Relaxed structures: Cd3ZnS2Se2

In Cd3ZnS2Se2, one Se atom in 8 was replaced by P, As or Sb. All runs used one cell of 32 atoms, in which the atoms and the lattice relaxed.

Cd3ZnS2Se2 (Cmm2), relaxed in r2SCAN+D4:
{"group": "Cmm2", "cell": {"a": 8.258, "b": 8.322, "c": 5.858}, "sites": [["Cd", "2b", 0, 0.5, 0.9916], ["Cd", "4c", 0.25, 0.25, 0.5131], ["S", "4d", 0.237, 0, 0.7623], ["Se", "4e", 0, 0.2367, 0.2363], ["Zn", "2a", 0, 0, 0.9851]]}

Cd3ZnS2Se2 (Cmm2), relaxed in r2SCAN0:
{"group": "Cmm2", "cell": {"a": 8.271, "b": 8.328, "c": 5.865}, "sites": [["Cd", "2b", 0, 0.5, 0.9918], ["Cd", "4c", 0.25, 0.25, 0.5126], ["S", "4d", 0.2378, 0, 0.7615], ["Se", "4e", 0, 0.2375, 0.2371], ["Zn", "2a", 0, 0, 0.9856]]}

Cd3ZnS2Se2 (Cmm2), relaxed in HSE06:
{"group": "Cmm2", "cell": {"a": 8.316, "b": 8.37, "c": 5.899}, "sites": [["Cd", "2b", 0, 0.5, 0.9919], ["Cd", "4c", 0.25, 0.25, 0.5126], ["S", "4d", 0.2382, 0, 0.7612], ["Se", "4e", 0, 0.2378, 0.2375], ["Zn", "2a", 0, 0, 0.9853]]}

P substituting for Se in Cd3ZnS2Se2 (Cmm2), 1 in 8, relaxed in r2SCAN:
32
Lattice="0.0014 8.2438 -5.8845 0.0014 -8.2438 -5.8845 -8.3257 0 -5.8826" pbc="T T T"
Se -6.35 0.002 -13.157
Se -6.157 -4.122 -13.14
Se -6.118 4.122 -13.146
Zn -4.168 -4.122 -11.683
Cd -4.15 0.01 -11.716
Zn -0.003 0.005 -11.68
Cd -8.32 4.122 -11.718
S -8.317 -6.283 -10.368
S -4.147 -2.167 -10.371
S -8.317 -1.961 -10.368
S -0.017 -1.952 -10.366
S -4.169 2.174 -10.362
S -4.169 6.07 -10.362
Cd -6.231 -6.17 -8.905
Cd -6.231 -2.074 -8.905
Cd -2.08 2.045 -8.917
Cd -6.255 2.069 -8.902
Cd -6.255 6.174 -8.902
Cd -2.073 -6.047 -8.848
Cd -2.073 -2.197 -8.848
Se -1.968 -8.212 -7.288
P -2.204 -4.122 -7.25
Se -6.351 -0.002 -7.273
Se -1.968 -0.032 -7.288
Se -2.19 4.122 -7.284
Zn -4.051 -4.122 -5.851
Cd -0.107 -4.122 -5.902
Cd -4.152 -0.01 -5.831
Zn -0.004 -0.005 -5.795
S -0.018 1.952 -4.481
S -4.148 2.167 -4.486
Cd -2.081 -2.045 -3.032

P substituting for Se in Cd3ZnS2Se2 (Cmm2), 1 in 8, relaxed in PBEsol:
32
Lattice="0.0004 8.183 -5.8324 0.0004 -8.183 -5.8324 -8.2557 0 -5.8318" pbc="T T T"
Se -6.106 -4.092 -13.026
Se -6.296 0.003 -13.045
Se -6.07 4.092 -13.032
Zn -4.133 -4.092 -11.573
Cd -4.115 0.009 -11.613
Zn -0.006 0.003 -11.572
Cd -8.252 4.092 -11.611
S -8.248 -6.23 -10.279
S -4.113 -2.145 -10.276
S -8.248 -1.953 -10.279
S -0.018 -1.942 -10.269
S -4.134 2.155 -10.273
S -4.134 6.028 -10.273
Cd -6.181 -6.125 -8.83
Cd -2.058 -6.006 -8.765
Cd -2.058 -2.177 -8.765
Cd -6.181 -2.058 -8.83
Cd -2.063 2.033 -8.84
Cd -6.202 2.054 -8.826
Cd -6.202 6.129 -8.826
Se -1.953 -8.157 -7.228
P -2.185 -4.092 -7.194
Se -6.297 -0.003 -7.212
Se -1.953 -0.026 -7.228
Se -2.171 4.092 -7.221
Cd -0.108 -4.092 -5.853
Zn -4.019 -4.092 -5.799
Cd -4.116 -0.009 -5.78
Zn -0.006 -0.003 -5.74
S -0.019 1.942 -4.437
S -4.113 2.145 -4.444
Cd -2.063 -2.033 -3.008

P substituting for Se in Cd3ZnS2Se2 (Cmm2), 1 in 8, relaxed in r2SCAN+D4:
32
Lattice="0.0017 8.2094 -5.8623 0.0017 -8.2094 -5.8623 -8.2941 0 -5.8599" pbc="T T T"
Se -6.133 -4.105 -13.088
Se -6.326 0.002 -13.107
Se -6.093 4.105 -13.094
Cd -4.134 0.01 -11.671
Cd -8.288 4.105 -11.673
Zn -4.151 -4.105 -11.639
Zn -0.002 0.006 -11.636
S -8.285 -6.256 -10.327
S -4.13 -2.157 -10.332
S -8.285 -1.954 -10.327
S -0.017 -1.943 -10.327
S -4.154 2.165 -10.322
S -4.154 6.044 -10.322
Cd -6.206 -6.144 -8.872
Cd -6.206 -2.065 -8.872
Cd -2.071 2.036 -8.883
Cd -6.232 2.061 -8.869
Cd -6.232 6.148 -8.869
Cd -2.064 -6.02 -8.816
Cd -2.064 -2.189 -8.816
Se -1.96 -8.176 -7.261
Se -1.96 -0.033 -7.261
Se -2.182 4.105 -7.257
P -2.196 -4.105 -7.221
Se -6.328 -0.002 -7.244
Cd -0.106 -4.105 -5.878
Zn -4.037 -4.105 -5.827
Cd -4.135 -0.01 -5.809
Zn -0.004 -0.006 -5.774
S -0.019 1.943 -4.465
S -4.131 2.157 -4.47
Cd -2.073 -2.036 -3.021

As substituting for Se in Cd3ZnS2Se2 (Cmm2), 1 in 8, relaxed in r2SCAN:
32
Lattice="0.0061 8.2439 -5.9092 0.0061 -8.2439 -5.9092 -8.3436 0 -5.9006" pbc="T T T"
S -8.322 1.951 -16.294
Se -6.152 -4.122 -13.198
Se -6.36 0.003 -13.204
Se -6.132 4.122 -13.198
Cd -4.156 0.017 -11.77
Cd -8.336 4.122 -11.775
Zn -4.168 -4.122 -11.738
Zn 0.011 0.015 -11.735
Zn -4.118 4.122 -11.719
S -4.161 -2.163 -10.426
S -8.328 -1.951 -10.385
S -4.18 2.16 -10.38
S -4.18 6.084 -10.38
Cd -6.231 -6.176 -8.933
Cd -2.064 -2.156 -8.947
Cd -6.231 -2.068 -8.933
Cd -2.076 2.042 -8.945
Cd -6.274 2.062 -8.928
Cd -6.274 6.182 -8.928
Se -1.969 -8.203 -7.313
As -2.208 -4.122 -7.265
Se -6.366 -0.003 -7.295
Se -1.969 -0.041 -7.313
Se -2.193 4.122 -7.314
Cd -0.039 -4.122 -5.881
Cd -4.162 -0.017 -5.861
Zn 0.005 -0.015 -5.826
S 0 1.948 -4.521
S -4.167 2.163 -4.516
S 0 6.296 -4.521
Cd -2.082 -2.042 -3.036
Cd -2.07 2.156 -3.037

As substituting for Se in Cd3ZnS2Se2 (Cmm2), 1 in 8, relaxed in PBEsol:
32
Lattice="0.0061 8.1846 -5.858 0.0061 -8.1846 -5.858 -8.2726 0 -5.8494" pbc="T T T"
S -8.252 1.942 -16.154
Se -6.1 -4.092 -13.086
Se -6.304 0.003 -13.092
Se -6.081 4.092 -13.087
Cd -4.119 0.015 -11.668
Cd -8.265 4.092 -11.669
Zn -4.131 -4.092 -11.63
Zn 0.01 0.013 -11.629
Zn -4.087 4.092 -11.614
S -4.126 -2.143 -10.332
S -8.258 -1.942 -10.296
S -4.144 2.14 -10.29
S -4.144 6.044 -10.29
Cd -6.18 -6.132 -8.858
Cd -6.18 -2.053 -8.858
Cd -2.046 -2.136 -8.865
Cd -6.219 2.047 -8.852
Cd -2.058 2.029 -8.868
Cd -6.219 6.138 -8.852
Se -1.954 -8.149 -7.253
Se -1.954 -0.036 -7.253
Se -2.173 4.092 -7.252
As -2.19 -4.092 -7.209
Se -6.31 -0.003 -7.234
Cd -0.039 -4.092 -5.832
Cd -4.125 -0.015 -5.81
Zn 0.004 -0.013 -5.772
S 0.001 1.939 -4.478
S -4.132 2.143 -4.474
S 0.001 6.246 -4.478
Cd -2.064 -2.029 -3.01
Cd -2.052 2.136 -3.007

As substituting for Se in Cd3ZnS2Se2 (Cmm2), 1 in 8, relaxed in r2SCAN+D4:
32
Lattice="0.0064 8.2086 -5.8873 0.0064 -8.2086 -5.8873 -8.3122 0 -5.8782" pbc="T T T"
S -8.289 1.943 -16.232
Se -6.336 0.002 -13.154
Se -6.129 -4.104 -13.147
Se -6.107 4.104 -13.147
Zn -4.151 -4.104 -11.695
Cd -4.139 0.018 -11.727
Zn 0.011 0.016 -11.692
Cd -8.305 4.104 -11.732
Zn -4.104 4.104 -11.673
S -4.144 -2.153 -10.387
S -8.295 -1.943 -10.345
S -4.165 2.151 -10.339
S -4.165 6.058 -10.339
Cd -6.205 -6.149 -8.9
Cd -6.205 -2.059 -8.9
Cd -2.055 -2.15 -8.915
Cd -2.067 2.032 -8.912
Cd -6.252 2.054 -8.895
Cd -6.252 6.155 -8.895
Se -1.961 -8.165 -7.287
Se -6.342 -0.002 -7.267
Se -1.961 -0.044 -7.287
Se -2.185 4.104 -7.287
As -2.2 -4.104 -7.235
Cd -0.038 -4.104 -5.857
Cd -4.146 -0.018 -5.84
Zn 0.004 -0.016 -5.805
S -0.001 1.939 -4.505
S -4.151 2.153 -4.5
S -0.001 6.269 -4.505
Cd -2.074 -2.032 -3.025
Cd -2.062 2.15 -3.028

Sb substituting for Se in Cd3ZnS2Se2 (Cmm2), 1 in 8, spin-polarized, relaxed in r2SCAN:
32
Lattice="0.006 8.1963 -5.9685 0.006 -8.1963 -5.9685 -8.4273 0 -5.9599" pbc="T T T"
Zn -8.406 0.047 -17.818
S -8.387 1.917 -16.393
Se -6.43 -0.001 -13.319
Se -6.21 4.098 -13.316
Zn -4.206 -4.098 -11.892
Cd -4.209 0.045 -11.915
Cd -8.331 -4.098 -11.803
Zn -8.412 -0.047 -11.85
Zn -4.282 4.098 -11.729
S -4.237 -2.139 -10.566
S -8.396 1.931 -10.568
S -8.396 6.265 -10.568
S -8.393 -1.917 -10.424
S -4.242 2.122 -10.424
S -4.242 6.074 -10.424
Cd -2.087 -2.082 -9.216
Cd -6.274 -6.15 -9.004
Cd -6.274 -2.046 -9.004
Cd -6.363 2.04 -9.005
Cd -2.095 2.005 -9.016
Cd -6.363 6.156 -9.005
Se -1.989 -8.086 -7.381
Se -1.989 -0.11 -7.381
Se -6.436 0.001 -7.35
Se -6.19 4.098 -7.365
Se -2.221 4.098 -7.391
Sb -2.208 -4.098 -7.277
Cd -0.005 4.098 -5.985
Cd -4.215 -0.045 -5.946
S -4.243 2.139 -4.598
Cd -2.093 2.082 -3.248
Cd -2.101 -2.005 -3.048

Sb substituting for Se in Cd3ZnS2Se2 (Cmm2), 1 in 8, spin-polarized, relaxed in PBEsol:
32
Lattice="0.0066 8.1245 -5.9246 0.0066 -8.1245 -5.9246 -8.3483 0 -5.9152" pbc="T T T"
Zn -8.329 0.046 -17.686
S -8.308 1.907 -16.274
Se -6.367 0.001 -13.223
Se -6.152 4.062 -13.22
Zn -4.165 -4.062 -11.798
Zn -8.335 -0.046 -11.762
Cd -4.167 0.043 -11.824
Cd -8.255 -4.062 -11.719
Zn -4.242 4.062 -11.642
S -4.194 -2.116 -10.485
S -8.319 1.917 -10.485
S -8.319 6.208 -10.485
S -8.314 -1.907 -10.349
S -4.2 2.1 -10.348
S -4.2 6.024 -10.348
Cd -2.066 -2.075 -9.136
Cd -2.074 1.989 -8.954
Cd -6.213 -6.095 -8.941
Cd -6.213 -2.03 -8.941
Cd -6.303 2.021 -8.942
Cd -6.303 6.103 -8.942
Se -1.972 -8.02 -7.329
Se -1.972 -0.105 -7.329
Se -6.374 -0.001 -7.298
Se -6.135 4.062 -7.315
Se -2.198 4.062 -7.339
Sb -2.189 -4.062 -7.23
Cd -4.173 -0.043 -5.9
Cd -0.005 4.062 -5.935
S -4.2 2.116 -4.56
Cd -2.072 2.075 -3.211
Cd -2.081 -1.989 -3.029

Sb substituting for Se in Cd3ZnS2Se2 (Cmm2), 1 in 8, spin-polarized, relaxed in r2SCAN+D4:
32
Lattice="0.0064 8.1587 -5.9472 0.0064 -8.1587 -5.9472 -8.3964 0 -5.9381" pbc="T T T"
Zn -8.376 0.049 -17.755
S -8.354 1.908 -16.33
Se -6.407 -0.001 -13.269
Se -6.185 4.079 -13.266
Zn -4.19 -4.079 -11.851
Cd -4.191 0.047 -11.874
Cd -8.297 -4.079 -11.756
Zn -8.382 -0.049 -11.808
Zn -4.267 4.079 -11.683
S -4.221 -2.129 -10.53
S -8.365 1.922 -10.532
S -8.365 6.236 -10.532
S -8.361 -1.908 -10.383
S -4.227 2.111 -10.383
S -4.227 6.048 -10.383
Cd -2.079 -2.078 -9.186
Cd -6.247 -6.122 -8.972
Cd -6.247 -2.037 -8.972
Cd -6.344 2.031 -8.974
Cd -2.087 1.993 -8.984
Cd -6.344 6.128 -8.974
Se -1.98 -8.044 -7.355
Se -1.98 -0.115 -7.355
Se -2.214 4.079 -7.365
Se -6.413 0.001 -7.322
Se -6.168 4.079 -7.339
Sb -2.199 -4.079 -7.247
Cd -0.005 4.079 -5.967
Cd -4.198 -0.047 -5.927
S -4.228 2.129 -4.583
Cd -2.086 2.078 -3.239
Cd -2.094 -1.993 -3.036

Sb substituting for Se in Cd3ZnS2Se2 (Cmm2), 1 in 8, spin-polarized, relaxed in r2SCAN0:
32
Lattice="0.0063 8.1733 -5.9564 0.0063 -8.1733 -5.9564 -8.4008 0 -5.9475" pbc="T T T"
Zn -8.38 0.049 -17.787
S -8.36 1.916 -16.353
Se -6.404 -0.001 -13.296
Se -6.194 4.087 -13.295
Zn -4.192 -4.087 -11.874
Cd -4.196 0.047 -11.892
Cd -8.3 -4.087 -11.769
Zn -8.386 -0.049 -11.831
Zn -4.276 4.087 -11.697
S -4.224 -2.128 -10.543
S -8.367 1.933 -10.545
S -8.367 6.24 -10.545
S -8.366 -1.916 -10.397
S -4.228 2.108 -10.395
S -4.228 6.066 -10.395
Cd -2.08 -2.07 -9.209
Cd -6.253 -6.134 -8.984
Cd -6.253 -2.039 -8.984
Cd -6.343 2.034 -8.984
Cd -2.088 1.997 -8.991
Cd -6.343 6.139 -8.984
Se -1.99 -8.055 -7.373
Se -1.99 -0.118 -7.373
Se -6.178 4.087 -7.354
Se -2.207 4.087 -7.381
Sb -2.197 -4.087 -7.255
Se -6.41 0.001 -7.339
Cd -0.003 4.087 -5.977
Cd -4.202 -0.047 -5.935
S -4.23 2.128 -4.586
Cd -2.087 2.07 -3.252
Cd -2.094 -1.997 -3.034

Sb substituting for Se in Cd3ZnS2Se2 (Cmm2), 1 in 8, spin-polarized, relaxed in HSE06:
32
Lattice="0.0056 8.223 -5.9907 0.0056 -8.223 -5.9907 -8.4424 0 -5.9827" pbc="T T T"
Zn -8.421 0.047 -17.886
S -8.404 1.931 -16.451
Se -6.433 0.001 -13.377
Se -6.229 4.111 -13.377
Cd -4.218 0.045 -11.958
Zn -4.214 -4.111 -11.94
Zn -8.427 -0.047 -11.896
Cd -8.345 -4.111 -11.845
Zn -4.299 4.111 -11.767
S -4.245 -2.138 -10.601
S -8.409 1.948 -10.602
S -8.409 6.275 -10.602
S -8.409 -1.931 -10.461
S -4.248 2.118 -10.458
S -4.248 6.105 -10.458
Cd -2.092 -2.083 -9.256
Cd -6.289 -6.171 -9.038
Cd -6.289 -2.052 -9.038
Cd -6.37 2.046 -9.035
Cd -2.099 2.011 -9.044
Cd -6.37 6.177 -9.035
Se -2.002 -8.108 -7.416
Se -2.002 -0.115 -7.416
Se -6.439 -0.001 -7.386
Se -6.211 4.111 -7.4
Se -2.215 4.111 -7.426
Sb -2.21 -4.111 -7.302
Cd -4.224 -0.045 -5.967
Cd -0.002 4.111 -6.008
S -4.25 2.138 -4.61
Cd -2.098 2.083 -3.266
Cd -2.104 -2.011 -3.053
